Relaxed structures: MgAg2GeSe4

Films of MgAg2GeSe4 with (100) faces were cut to different thicknesses. Each has the bulk's composition, and bare surfaces. The in-plane lattice was held at the bulk's, and all atoms relaxed.

MgAg2GeSe4 (I-4), relaxed in PBEsol:
{"group": "I-4", "cell": {"a": 5.928, "c": 11.481}, "sites": [["Ag", "2a", 0, 0, 0], ["Ag", "2d", 0, 0.5, 0.75], ["Ge", "2c", 0, 0.5, 0.25], ["Mg", "2b", 0, 0, 0.5], ["Se", "8g", 0.232, 0.2658, 0.3698]]}

The (100) surface of MgAg2GeSe4 (I-4), 5.9 Å film, relaxed in PBEsol:
16
Lattice="5.9268 0 0 0 11.4847 0 0 0 18.7438" pbc="T T F"
Se 2.247 9.235 7.185
Se 5.801 6.485 7.587
Se 1.548 1.83 7.923
Ag 3.369 7.079 8.068
Ag 5.278 2.93 8.262
Ge 0.636 8.439 8.702
Mg 2.771 11.134 8.82
Se 3.636 4.549 9.208
Se 5.254 10.292 9.536
Mg 0.193 5.392 9.924
Ge 2.327 2.697 10.042
Ag 3.612 8.672 10.482
Ag 5.521 1.337 10.675
Se 1.415 7.572 10.821
Se 3.089 0.743 11.157
Se 0.716 3.492 11.559

The (100) surface of MgAg2GeSe4 (I-4), 5.9 Å film, relaxed in r2SCAN:
16
Lattice="6.0262 0 0 0 11.3839 0 0 0 18.7438" pbc="T T F"
Se 2.228 9.194 7.164
Se 5.962 6.397 7.588
Se 1.629 1.837 7.919
Ag 3.506 7.061 7.859
Ag 5.373 2.827 8.282
Ge 0.651 8.368 8.689
Mg 2.886 11.067 8.768
Se 3.723 4.477 9.251
Se 5.317 10.169 9.493
Mg 0.127 5.375 9.976
Ge 2.362 2.676 10.055
Ag 3.667 8.519 10.462
Se 1.384 7.529 10.825
Ag 5.533 1.369 10.884
Se 3.078 0.705 11.156
Se 0.785 3.502 11.58

The (100) surface of MgAg2GeSe4 (I-4), 8.9 Å film, relaxed in PBEsol:
24
Lattice="5.9268 0 0 0 11.4847 0 0 0 21.7101" pbc="T T F"
Se 4.686 7.368 6.228
Se 1.253 10.3 7.011
Ge 5.688 8.726 7.743
Ag 3.103 6.667 7.942
Ag 5.842 2.795 9.081
Se 1.906 1.418 9.257
Se 1.088 7.185 9.257
Se 4.083 4.446 9.366
Mg 1.85 10.147 9.443
Se 4.461 10.044 9.513
Ag 0 0.454 10.855
Ge 2.963 2.897 10.855
Mg 0 5.517 10.855
Ag 2.963 7.984 10.855
Se 1.466 10.044 12.197
Se 1.844 4.446 12.345
Mg 4.076 10.147 12.267
Se 4.021 1.418 12.453
Se 4.839 7.185 12.453
Ag 0.084 2.795 12.629
Ag 2.824 6.667 13.768
Ge 0.239 8.726 13.967
Se 4.674 10.3 14.699
Se 1.241 7.368 15.482

The (100) surface of MgAg2GeSe4 (I-4), 8.9 Å film, relaxed in r2SCAN:
24
Lattice="6.0262 0 0 0 11.3839 0 0 0 21.7101" pbc="T T F"
Se 4.747 7.377 6.164
Se 1.209 10.236 6.989
Ge 5.763 8.659 7.724
Ag 3.097 6.574 7.798
Ag 5.941 2.751 8.973
Se 1.093 7.1 9.181
Se 1.96 1.438 9.264
Se 4.183 4.409 9.409
Mg 1.97 10.065 9.368
Se 4.527 9.894 9.553
Ag 0 0.451 10.855
Ge 3.013 2.891 10.855
Mg 0 5.539 10.855
Ag 3.013 7.798 10.855
Se 1.499 9.894 12.157
Se 1.843 4.409 12.301
Mg 4.056 10.065 12.343
Se 4.066 1.438 12.446
Se 4.933 7.1 12.529
Ag 0.086 2.751 12.737
Ag 2.93 6.574 13.912
Ge 0.263 8.659 13.986
Se 4.817 10.236 14.721
Se 1.279 7.377 15.546

The (100) surface of MgAg2GeSe4 (I-4), 11.9 Å film, relaxed in PBEsol:
32
Lattice="5.9268 0 0 0 11.4847 0 0 0 24.6764" pbc="T T F"
Se 4.849 6.846 6.411
Se 1.237 10.011 6.536
Ge 5.779 8.537 7.636
Ag 3.064 6.713 8.054
Mg 2.085 10.306 8.845
Ag 5.79 2.79 9.171
Se 4.594 10.046 9.194
Se 1.935 1.498 9.259
Se 4.02 4.456 9.451
Se 1.221 7.516 9.469
Ag 0.128 0.175 10.645
Mg 5.892 5.701 10.772
Ag 3.221 8.698 10.92
Ge 2.951 2.898 10.951
Se 4.348 1.393 12.196
Se 1.512 4.293 12.306
Se 1.451 10.035 12.371
Se 4.542 7.136 12.48
Ge 0.012 8.641 13.726
Ag 5.669 2.955 13.756
Mg 2.998 11.444 13.905
Ag 2.835 5.917 14.032
Se 1.742 1.773 15.207
Se 4.87 10.198 15.226
Se 1.029 7.24 15.417
Se 4.296 4.304 15.483
Ag 3.1 8.532 15.506
Mg 0.878 4.564 15.832
Ag 5.826 0.97 16.622
Ge 3.111 2.795 17.041
Se 1.726 4.269 18.141
Se 4.041 1.104 18.265

The (100) surface of MgAg2GeSe4 (I-4), 14.8 Å film, relaxed in PBEsol:
40
Lattice="5.9268 0 0 0 11.4847 0 0 0 27.6427" pbc="T T F"
Se 4.868 6.836 6.409
Se 1.151 10.051 6.549
Ge 5.748 8.535 7.663
Ag 3.049 6.692 8.012
Mg 2.082 10.284 8.829
Ag 5.83 2.821 9.125
Se 1.947 1.474 9.21
Se 4.558 9.994 9.266
Se 4.05 4.474 9.433
Se 1.248 7.522 9.461
Ag 0.076 0.236 10.572
Mg 5.884 5.755 10.802
Ge 2.969 2.885 10.888
Ag 3.121 8.772 11.057
Se 4.353 1.437 12.21
Se 1.48 4.19 12.229
Se 1.301 10.1 12.408
Se 4.546 7.191 12.512
Ag 0 2.749 13.821
Ag 2.963 5.593 13.821
Ge 0 8.636 13.821
Mg 2.963 11.444 13.821
Se 1.381 7.191 15.131
Se 4.626 10.1 15.235
Se 1.574 1.437 15.433
Se 4.446 4.19 15.413
Ag 2.806 8.772 16.586
Ge 2.957 2.885 16.754
Mg 0.043 5.755 16.84
Ag 5.85 0.236 17.07
Se 1.877 4.474 18.209
Se 4.678 7.522 18.181
Se 3.98 1.474 18.432
Se 1.368 9.994 18.377
Ag 0.097 2.821 18.517
Mg 3.845 10.284 18.813
Ag 2.878 6.692 19.63
Ge 0.178 8.535 19.98
Se 4.776 10.051 21.093
Se 1.059 6.836 21.234

The (100) surface of MgAg2GeSe4 (I-4), 14.8 Å film, relaxed in r2SCAN:
40
Lattice="6.0262 0 0 0 11.3839 0 0 0 27.6427" pbc="T T F"
Se 4.945 6.814 6.27
Se 1.117 9.989 6.403
Ge 5.844 8.471 7.547
Ag 3.058 6.599 7.829
Mg 2.227 10.22 8.583
Ag 5.928 2.768 8.987
Se 1.986 1.449 9.175
Se 4.631 9.881 9.165
Se 1.261 7.458 9.322
Se 4.147 4.425 9.426
Ag 0.072 0.203 10.545
Mg 6.001 5.75 10.743
Ge 3.017 2.856 10.841
Ag 3.157 8.675 10.999
Se 1.51 4.16 12.139
Se 4.382 1.439 12.184
Se 1.33 9.995 12.44
Se 4.668 7.125 12.495
Ag 0 2.754 13.821
Ag 3.013 5.528 13.821
Ge 0 8.559 13.821
Mg 3.013 11.355 13.821
Se 1.358 7.125 15.148
Se 4.696 9.995 15.203
Se 1.644 1.439 15.459
Se 4.516 4.16 15.503
Ag 2.869 8.675 16.644
Ge 3.009 2.856 16.802
Mg 0.025 5.75 16.9
Ag 5.955 0.203 17.097
Se 1.88 4.425 18.216
Se 4.765 7.458 18.321
Se 4.041 1.449 18.468
Se 1.396 9.881 18.477
Ag 0.098 2.768 18.656
Mg 3.799 10.22 19.06
Ag 2.969 6.599 19.814
Ge 0.182 8.471 20.096
Se 4.909 9.989 21.24
Se 1.081 6.814 21.373
